Relaxed structures: ZnO

Biaxial strain was applied to ZnO in the (111) plane. Positive strain is tensile. The atoms and the rest of the lattice relaxed, so that the only stress is the imposed one.

ZnO (F-43m), relaxed in BLYP (Quantum ESPRESSO):
{"group": "F-43m", "cell": {"a": 4.673}, "sites": [["O", "4c", 0.25, 0.25, 0.25], ["Zn", "4a", 0, 0, 0]]}

ZnO (F-43m), -1.5% biaxial strain in the (111) plane, relaxed in PBEsol (VASP):
{"group": "R3m", "cell": {"a": 3.175, "c": 8.003}, "sites": [["O", "3a", 0, 0, 0.7523], ["Zn", "3a", 0, 0, 0.9977]]}

ZnO (F-43m), -1.5% biaxial strain in the (111) plane, relaxed in r2SCAN (GPAW):
{"group": "R3m", "cell": {"a": 3.167, "c": 7.98}, "sites": [["O", "3a", 0, 0, 0.7523], ["Zn", "3a", 0, 0, 0.9977]]}

ZnO (F-43m), -1.5% biaxial strain in the (111) plane, relaxed in LDA (CP2K):
{"group": "R3m", "cell": {"a": 3.144, "c": 7.931}, "sites": [["O", "3a", 0, 0, 0.7524], ["Zn", "3a", 0, 0, 0.9976]]}

ZnO (F-43m), +1.5% biaxial strain in the (111) plane, relaxed in r2SCAN (GPAW):
{"group": "R3m", "cell": {"a": 3.264, "c": 7.773}, "sites": [["O", "3a", 0, 0, 0.2522], ["Zn", "3a", 0, 0, 0.9978]]}

ZnO (F-43m), +1.5% biaxial strain in the (111) plane, relaxed in LDA (CP2K):
{"group": "R3m", "cell": {"a": 3.24, "c": 7.71}, "sites": [["O", "3a", 0, 0, 0.2523], ["Zn", "3a", 0, 0, 0.9977]]}

ZnO (F-43m), +3% biaxial strain in the (111) plane, relaxed in BLYP (Quantum ESPRESSO):
{"group": "R3m", "cell": {"a": 3.403, "c": 7.928}, "sites": [["O", "3a", 0, 0, 0.253], ["Zn", "3a", 0, 0, 0.997]]}

ZnO (F-43m), +3% biaxial strain in the (111) plane, relaxed in r2SCAN (GPAW):
{"group": "R3m", "cell": {"a": 3.312, "c": 7.676}, "sites": [["O", "3a", 0, 0, 0.2541], ["Zn", "3a", 0, 0, 0.9959]]}

ZnO (F-43m), +3% biaxial strain in the (111) plane, relaxed in LDA (CP2K):
{"group": "R3m", "cell": {"a": 3.288, "c": 7.605}, "sites": [["O", "3a", 0, 0, 0.2544], ["Zn", "3a", 0, 0, 0.9956]]}

ZnO (F-43m), +3% biaxial strain in the (111) plane, other dimensions held, relaxed in PBEsol (VASP):
{"group": "R3m", "cell": {"a": 3.32, "c": 7.896}, "sites": [["O", "3a", 0, 0, 0.252], ["Zn", "3a", 0, 0, 0.998]]}

ZnO (F-43m), +3% biaxial strain in the (111) plane, other dimensions held, relaxed in r2SCAN (GPAW):
{"group": "R3m", "cell": {"a": 3.312, "c": 7.877}, "sites": [["O", "3a", 0, 0, 0.252], ["Zn", "3a", 0, 0, 0.998]]}

ZnO (F-43m), +3% biaxial strain in the (111) plane, other dimensions held, relaxed in LDA (CP2K):
{"group": "R3m", "cell": {"a": 3.288, "c": 7.82}, "sites": [["O", "3a", 0, 0, 0.252], ["Zn", "3a", 0, 0, 0.998]]}
